Relaxed structures: C6H22Br4N2Sn

Hydrostatic pressure was applied to C6H22Br4N2Sn. The atoms and the lattice relaxed at each pressure.

C6H22Br4N2Sn (P-1), relaxed in HSE06+D3(BJ):
{"group": "P-1", "cell": {"a": 6.746, "b": 7.487, "c": 8.429, "alpha": 108.73, "beta": 96.9, "gamma": 94.86}, "sites": [["Br", "2i", 0.2583, 0.4039, 0.1818], ["Br", "2i", 0.3379, 0.84, 0.6094], ["C", "2i", 0.0655, 0.923, 0.238], ["C", "2i", 0.2684, 0.3724, 0.5939], ["C", "2i", 0.288, 0.8331, 0.022], ["H", "2i", 0.0512, 0.926, 0.3657], ["H", "2i", 0.0597, 0.1702, 0.8519], ["H", "2i", 0.0708, 0.0656, 0.2309], ["H", "2i", 0.1246, 0.3722, 0.5202], ["H", "2i", 0.1613, 0.7421, 0.9322], ["H", "2i", 0.2551, 0.7162, 0.2087], ["H", "2i", 0.2749, 0.4575, 0.7263], ["H", "2i", 0.2975, 0.2283, 0.5818], ["H", "2i", 0.2987, 0.9745, 0.0118], ["H", "2i", 0.3747, 0.9364, 0.2798], ["H", "2i", 0.4268, 0.7727, 0.9974], ["N", "2i", 0.2546, 0.8486, 0.1951], ["Sn", "1h", 0.5, 0.5, 0.5]]}

C6H22Br4N2Sn (P-1), at 1 GPa, relaxed in r2SCAN+D3(BJ):
{"group": "P-1", "cell": {"a": 6.595, "b": 7.418, "c": 8.114, "alpha": 107.64, "beta": 96.66, "gamma": 95.28}, "sites": [["Br", "2i", 0.2546, 0.4061, 0.1731], ["Br", "2i", 0.3336, 0.8376, 0.6102], ["C", "2i", 0.0588, 0.9325, 0.2424], ["C", "2i", 0.2625, 0.3692, 0.6003], ["C", "2i", 0.2864, 0.8391, 0.019], ["H", "2i", 0.0441, 0.9363, 0.375], ["H", "2i", 0.0684, 0.0755, 0.2319], ["H", "2i", 0.0702, 0.16, 0.8486], ["H", "2i", 0.1151, 0.3689, 0.5247], ["H", "2i", 0.157, 0.7475, 0.9279], ["H", "2i", 0.2474, 0.7202, 0.2137], ["H", "2i", 0.269, 0.453, 0.7368], ["H", "2i", 0.2927, 0.2245, 0.5888], ["H", "2i", 0.2975, 0.9811, 0.0066], ["H", "2i", 0.3744, 0.9406, 0.2856], ["H", "2i", 0.4283, 0.7786, 0.9951], ["N", "2i", 0.2508, 0.8541, 0.1989], ["Sn", "1h", 0.5, 0.5, 0.5]]}

C6H22Br4N2Sn (P-1), at 1 GPa, relaxed in rVV10:
{"group": "P-1", "cell": {"a": 6.608, "b": 7.438, "c": 8.19, "alpha": 107.83, "beta": 96.18, "gamma": 95.61}, "sites": [["Br", "2i", 0.254, 0.401, 0.1684], ["Br", "2i", 0.329, 0.8421, 0.6078], ["C", "2i", 0.0598, 0.9311, 0.24], ["C", "2i", 0.2573, 0.3677, 0.6014], ["C", "2i", 0.2873, 0.8365, 0.0128], ["H", "2i", 0.0462, 0.9344, 0.3725], ["H", "2i", 0.07, 0.0751, 0.2305], ["H", "2i", 0.0706, 0.1616, 0.85], ["H", "2i", 0.1105, 0.3683, 0.5256], ["H", "2i", 0.1568, 0.7439, 0.9228], ["H", "2i", 0.2487, 0.7165, 0.2077], ["H", "2i", 0.265, 0.4529, 0.7375], ["H", "2i", 0.2883, 0.2225, 0.5887], ["H", "2i", 0.2983, 0.9793, 0.0007], ["H", "2i", 0.3779, 0.9386, 0.2794], ["H", "2i", 0.4297, 0.7758, 0.9879], ["N", "2i", 0.2525, 0.8517, 0.1934], ["Sn", "1h", 0.5, 0.5, 0.5]]}

C6H22Br4N2Sn (P-1), at 1 GPa, relaxed in HSE06+D3(BJ):
{"group": "P-1", "cell": {"a": 6.572, "b": 7.393, "c": 8.153, "alpha": 108.0, "beta": 96.54, "gamma": 95.32}, "sites": [["Br", "2i", 0.2551, 0.4033, 0.1746], ["Br", "2i", 0.3331, 0.8389, 0.6082], ["C", "2i", 0.0603, 0.9292, 0.2394], ["C", "2i", 0.2625, 0.3699, 0.5994], ["C", "2i", 0.2879, 0.8354, 0.0173], ["H", "2i", 0.0449, 0.9331, 0.3713], ["H", "2i", 0.0694, 0.1635, 0.8515], ["H", "2i", 0.0695, 0.073, 0.23], ["H", "2i", 0.1147, 0.3694, 0.5243], ["H", "2i", 0.1582, 0.7435, 0.9257], ["H", "2i", 0.2491, 0.7169, 0.2102], ["H", "2i", 0.2692, 0.4547, 0.7355], ["H", "2i", 0.2927, 0.2246, 0.5876], ["H", "2i", 0.2998, 0.9779, 0.0052], ["H", "2i", 0.3761, 0.9379, 0.2823], ["H", "2i", 0.4301, 0.7742, 0.9931], ["N", "2i", 0.2522, 0.851, 0.1956], ["Sn", "1h", 0.5, 0.5, 0.5]]}

C6H22Br4N2Sn (P-1), at 2 GPa, relaxed in r2SCAN+D3(BJ):
{"group": "P-1", "cell": {"a": 6.473, "b": 7.35, "c": 7.947, "alpha": 107.14, "beta": 96.59, "gamma": 95.54}, "sites": [["Br", "2i", 0.2523, 0.4067, 0.168], ["Br", "2i", 0.3313, 0.8366, 0.609], ["C", "2i", 0.0563, 0.9383, 0.2427], ["C", "2i", 0.2586, 0.3677, 0.6037], ["C", "2i", 0.2885, 0.8394, 0.017], ["H", "2i", 0.04, 0.9433, 0.3779], ["H", "2i", 0.0702, 0.0819, 0.2302], ["H", "2i", 0.0766, 0.1531, 0.849], ["H", "2i", 0.108, 0.3672, 0.5272], ["H", "2i", 0.1572, 0.7472, 0.924], ["H", "2i", 0.2423, 0.7203, 0.2157], ["H", "2i", 0.2659, 0.4514, 0.7425], ["H", "2i", 0.2895, 0.2221, 0.5926], ["H", "2i", 0.3013, 0.9822, 0.0027], ["H", "2i", 0.3761, 0.9402, 0.2883], ["H", "2i", 0.4328, 0.778, 0.9946], ["N", "2i", 0.2495, 0.8553, 0.1997], ["Sn", "1h", 0.5, 0.5, 0.5]]}

C6H22Br4N2Sn (P-1), at 2 GPa, relaxed in rVV10:
{"group": "P-1", "cell": {"a": 6.5, "b": 7.372, "c": 8.02, "alpha": 107.29, "beta": 96.1, "gamma": 95.83}, "sites": [["Br", "2i", 0.2525, 0.4022, 0.163], ["Br", "2i", 0.3274, 0.8411, 0.6064], ["C", "2i", 0.0577, 0.9373, 0.241], ["C", "2i", 0.2534, 0.3671, 0.605], ["C", "2i", 0.2882, 0.8376, 0.0105], ["H", "2i", 0.0432, 0.9416, 0.3762], ["H", "2i", 0.0719, 0.0819, 0.2294], ["H", "2i", 0.0762, 0.1544, 0.8495], ["H", "2i", 0.1038, 0.3679, 0.5285], ["H", "2i", 0.156, 0.7443, 0.9192], ["H", "2i", 0.2439, 0.7174, 0.2097], ["H", "2i", 0.262, 0.4519, 0.7436], ["H", "2i", 0.2846, 0.2209, 0.5925], ["H", "2i", 0.3002, 0.981, 0.9965], ["H", "2i", 0.3793, 0.9391, 0.2817], ["H", "2i", 0.4328, 0.7763, 0.9866], ["N", "2i", 0.251, 0.8536, 0.1943], ["Sn", "1h", 0.5, 0.5, 0.5]]}

C6H22Br4N2Sn (P-1), at 2 GPa, relaxed in HSE06+D3(BJ):
{"group": "P-1", "cell": {"a": 6.452, "b": 7.323, "c": 7.965, "alpha": 107.31, "beta": 96.48, "gamma": 95.49}, "sites": [["Br", "2i", 0.2528, 0.4039, 0.1687], ["Br", "2i", 0.3307, 0.8379, 0.6072], ["C", "2i", 0.0573, 0.9354, 0.2399], ["C", "2i", 0.2589, 0.3685, 0.6033], ["C", "2i", 0.2897, 0.8363, 0.0155], ["H", "2i", 0.0402, 0.9406, 0.3748], ["H", "2i", 0.071, 0.0799, 0.2282], ["H", "2i", 0.0758, 0.156, 0.8519], ["H", "2i", 0.1079, 0.3677, 0.5272], ["H", "2i", 0.1583, 0.7442, 0.9221], ["H", "2i", 0.2433, 0.7174, 0.2128], ["H", "2i", 0.266, 0.453, 0.7418], ["H", "2i", 0.29, 0.2224, 0.5921], ["H", "2i", 0.3033, 0.9795, 0.0014], ["H", "2i", 0.377, 0.9379, 0.2855], ["H", "2i", 0.4343, 0.774, 0.993], ["N", "2i", 0.2504, 0.8527, 0.1969], ["Sn", "1h", 0.5, 0.5, 0.5]]}

C6H22Br4N2Sn (P-1), at 3 GPa, relaxed in r2SCAN+D3(BJ):
{"group": "P-1", "cell": {"a": 6.353, "b": 7.325, "c": 7.802, "alpha": 106.41, "beta": 97.12, "gamma": 95.61}, "sites": [["Br", "2i", 0.246, 0.4082, 0.1633], ["Br", "2i", 0.3311, 0.835, 0.6104], ["C", "2i", 0.0526, 0.9441, 0.2405], ["C", "2i", 0.2573, 0.3663, 0.6078], ["C", "2i", 0.2946, 0.8381, 0.02], ["H", "2i", 0.0322, 0.9524, 0.3778], ["H", "2i", 0.074, 0.087, 0.2247], ["H", "2i", 0.0839, 0.1449, 0.8534], ["H", "2i", 0.1022, 0.3629, 0.5296], ["H", "2i", 0.1633, 0.746, 0.9223], ["H", "2i", 0.2316, 0.7193, 0.2198], ["H", "2i", 0.2654, 0.4504, 0.7483], ["H", "2i", 0.2915, 0.2217, 0.599], ["H", "2i", 0.3114, 0.9807, 0.004], ["H", "2i", 0.3752, 0.9362, 0.2961], ["H", "2i", 0.4422, 0.776, 0.0046], ["N", "2i", 0.2466, 0.8548, 0.2031], ["Sn", "1h", 0.5, 0.5, 0.5]]}

C6H22Br4N2Sn (P-1), at 3 GPa, relaxed in rVV10:
{"group": "P-1", "cell": {"a": 6.417, "b": 7.314, "c": 7.894, "alpha": 106.92, "beta": 96.14, "gamma": 95.93}, "sites": [["Br", "2i", 0.2519, 0.4027, 0.1583], ["Br", "2i", 0.3256, 0.8402, 0.6052], ["C", "2i", 0.0562, 0.9412, 0.2414], ["C", "2i", 0.2507, 0.3667, 0.6073], ["C", "2i", 0.288, 0.8382, 0.0083], ["H", "2i", 0.0418, 0.946, 0.3787], ["H", "2i", 0.0725, 0.0866, 0.2286], ["H", "2i", 0.0802, 0.1503, 0.8495], ["H", "2i", 0.099, 0.368, 0.53], ["H", "2i", 0.1542, 0.7439, 0.9164], ["H", "2i", 0.2419, 0.7181, 0.211], ["H", "2i", 0.26, 0.4513, 0.7479], ["H", "2i", 0.2817, 0.2194, 0.595], ["H", "2i", 0.3001, 0.9823, 0.9929], ["H", "2i", 0.3811, 0.9403, 0.2827], ["H", "2i", 0.4344, 0.7765, 0.9847], ["N", "2i", 0.2506, 0.8551, 0.1945], ["Sn", "1h", 0.5, 0.5, 0.5]]}

C6H22Br4N2Sn (P-1), at 3 GPa, relaxed in HSE06+D3(BJ):
{"group": "P-1", "cell": {"a": 6.336, "b": 7.279, "c": 7.818, "alpha": 106.7, "beta": 96.86, "gamma": 95.54}, "sites": [["Br", "2i", 0.2487, 0.4053, 0.1649], ["Br", "2i", 0.3303, 0.8367, 0.6078], ["C", "2i", 0.0545, 0.9417, 0.2389], ["C", "2i", 0.2566, 0.3674, 0.6067], ["C", "2i", 0.293, 0.8358, 0.0165], ["H", "2i", 0.0349, 0.9489, 0.376], ["H", "2i", 0.0741, 0.0859, 0.2246], ["H", "2i", 0.0825, 0.1477, 0.8544], ["H", "2i", 0.1018, 0.3651, 0.529], ["H", "2i", 0.1605, 0.7436, 0.9198], ["H", "2i", 0.2352, 0.7174, 0.2164], ["H", "2i", 0.2644, 0.4518, 0.7471], ["H", "2i", 0.2896, 0.2213, 0.5971], ["H", "2i", 0.3093, 0.979, 0.0001], ["H", "2i", 0.3771, 0.9358, 0.2908], ["H", "2i", 0.44, 0.7724, 0.9977], ["N", "2i", 0.2479, 0.8532, 0.1993], ["Sn", "1h", 0.5, 0.5, 0.5]]}

C6H22Br4N2Sn (P-1), at 4 GPa, relaxed in r2SCAN+D3(BJ):
{"group": "P-1", "cell": {"a": 6.256, "b": 7.303, "c": 7.69, "alpha": 106.04, "beta": 97.27, "gamma": 95.86}, "sites": [["Br", "2i", 0.246, 0.4093, 0.1577], ["Br", "2i", 0.3323, 0.8348, 0.6105], ["C", "2i", 0.0522, 0.9502, 0.2406], ["C", "2i", 0.2524, 0.3667, 0.6092], ["C", "2i", 0.2949, 0.8365, 0.0183], ["H", "2i", 0.0322, 0.9609, 0.3803], ["H", "2i", 0.0805, 0.0925, 0.2228], ["H", "2i", 0.0899, 0.1355, 0.8529], ["H", "2i", 0.095, 0.3622, 0.5288], ["H", "2i", 0.1613, 0.7453, 0.9186], ["H", "2i", 0.222, 0.7178, 0.2194], ["H", "2i", 0.2604, 0.4516, 0.7508], ["H", "2i", 0.2871, 0.2222, 0.6023], ["H", "2i", 0.3148, 0.9793, 0.0014], ["H", "2i", 0.3758, 0.9312, 0.2979], ["H", "2i", 0.4436, 0.7729, 0.0042], ["N", "2i", 0.2435, 0.8537, 0.2029], ["Sn", "1h", 0.5, 0.5, 0.5]]}

C6H22Br4N2Sn (P-1), at 4 GPa, relaxed in rVV10:
{"group": "P-1", "cell": {"a": 6.287, "b": 7.341, "c": 7.744, "alpha": 106.14, "beta": 96.83, "gamma": 96.16}, "sites": [["Br", "2i", 0.2457, 0.4068, 0.1532], ["Br", "2i", 0.3284, 0.8375, 0.6076], ["C", "2i", 0.0535, 0.9507, 0.2393], ["C", "2i", 0.2483, 0.3659, 0.6111], ["C", "2i", 0.2954, 0.8348, 0.0134], ["H", "2i", 0.0349, 0.9618, 0.3795], ["H", "2i", 0.0825, 0.0932, 0.2212], ["H", "2i", 0.0894, 0.1353, 0.8531], ["H", "2i", 0.0917, 0.3626, 0.531], ["H", "2i", 0.1617, 0.7417, 0.9149], ["H", "2i", 0.2225, 0.7166, 0.2158], ["H", "2i", 0.2582, 0.4514, 0.7528], ["H", "2i", 0.2833, 0.2211, 0.6025], ["H", "2i", 0.314, 0.9774, 0.9954], ["H", "2i", 0.3783, 0.9313, 0.2934], ["H", "2i", 0.4448, 0.772, 0.9987], ["N", "2i", 0.2447, 0.8532, 0.1992], ["Sn", "1h", 0.5, 0.5, 0.5]]}

C6H22Br4N2Sn (P-1), at 4 GPa, relaxed in HSE06+D3(BJ):
{"group": "P-1", "cell": {"a": 6.242, "b": 7.255, "c": 7.697, "alpha": 106.3, "beta": 96.94, "gamma": 95.8}, "sites": [["Br", "2i", 0.2474, 0.4066, 0.1596], ["Br", "2i", 0.3305, 0.836, 0.608], ["C", "2i", 0.0533, 0.9474, 0.2394], ["C", "2i", 0.2528, 0.3673, 0.6088], ["C", "2i", 0.2946, 0.8353, 0.016], ["H", "2i", 0.0333, 0.9572, 0.3789], ["H", "2i", 0.0792, 0.0911, 0.2229], ["H", "2i", 0.0883, 0.1393, 0.854], ["H", "2i", 0.0955, 0.3635, 0.5292], ["H", "2i", 0.1604, 0.7439, 0.917], ["H", "2i", 0.2262, 0.7163, 0.2168], ["H", "2i", 0.2603, 0.4524, 0.7505], ["H", "2i", 0.2867, 0.2215, 0.6009], ["H", "2i", 0.3139, 0.9788, 0.9991], ["H", "2i", 0.3774, 0.932, 0.2938], ["H", "2i", 0.4432, 0.7708, 0.9996], ["N", "2i", 0.2453, 0.8528, 0.2001], ["Sn", "1h", 0.5, 0.5, 0.5]]}
